Computed properties of TaNbCo4Al6 (I4/mmm)

TaNbCo4Al6 was modelled from NbCo2Al3 (P4/mmm) by replacing 50% of the Nb by Ta in an ordered pattern.

How was it computed?
We optimised the atoms and lattice with plane-wave r2SCAN in our DFT code, keeping the symmetry. For comparison we relaxed it with the hybrid HSE06 (our DFT code), PBEsol (our DFT code) and the machine-learned potential MACE-MPA-0.

Computing times, on virtual CPUs of a shared AMD EPYC server
Method | k-points | One run
r2SCAN (our DFT code) | 8×8×8 | 2 min on 1 CPU
PBEsol (our DFT code) | 8×8×8 | 80 s on 1 CPU
r2SCAN (our DFT code, second run) | 8×8×8 | 47 s on 1 CPU
OFR2 (VASP) | 8×8×8 | not given
HSE06 (our DFT code) | 8×8×8 | 64 s on 12 CPUs
MACE-MPA-0 | n/a | under 1 s on 1 CPU
PBEsol+DMFT (w2dynamics) | 10×10×10 | not given
One run is the wall time to compute the 12-atom cell from scratch, at fixed geometry with those k-points, plus any analysis of its bands, orbitals and charges, which differs between methods. DMFT's k-points and times are for primitive cells, which can have fewer atoms, and one run covers its bands and all the iterations of its loop.

The properties listed below are for a state with no moment on Co. HSE06 tends to make a metal's bands too wide and its moments too large, so a GGA is often nearer to measurement. The density of states is a broadened average over interpolated bands, and can be 20% or more from the value at the Fermi level itself.

What does the calculation predict?
Property | r2SCAN | HSE06 | PBEsol | MACE-MPA-0
Formation energy (eV/atom) | −0.464 | −0.403 | −0.498 | −0.504
Volume per atom (Å³) | 12.99 | 12.86 | 12.91 | 13.19
Bulk modulus (GPa) | n/a | n/a | 179 | 188
Density of states within 0.4 eV of E_F (states/eV per atom) | 0.49 | 0.31 | 0.52 | n/a
Shear modulus (GPa) | n/a | n/a | 104 | 96
Debye temperature from elasticity (K) | n/a | n/a | 537 | 518

It has no band gap in r2SCAN, and the states at the Fermi level are mainly Co d. It has none in HSE06 either. Dynamical mean-field theory (PBEsol+DMFT in w2dynamics; U = 7.3 eV and J = 0.88 eV on Co d; U = 3 eV and J = 0.48 eV on Nb d) describes the paramagnet at 600 K. Such results depend on U and J. The paramagnet is a Fermi liquid. It has a mass enhancement of 1.4 and no large unscreened d moment.

What is known of its stability?
At 0 K, r2SCAN finds no imaginary vibration at the zone centre.

Where are the atoms?
data_TaNbCo4Al6
_symmetry_space_group_name_H-M 'I4/mmm'
_symmetry_Int_Tables_number 139
_cell_length_a 4.007
_cell_length_b 4.007
_cell_length_c 19.419
_cell_angle_alpha 90
_cell_angle_beta 90
_cell_angle_gamma 90
loop_
_atom_site_label
_atom_site_fract_x
_atom_site_fract_y
_atom_site_fract_z
Al1 0 0.5 0.25
Al2 0 0.5 0.1047
Co1 0 0 0.1767
Co2 0 0 0.3234
Ta1 0 0 0
Nb1 0 0 0.5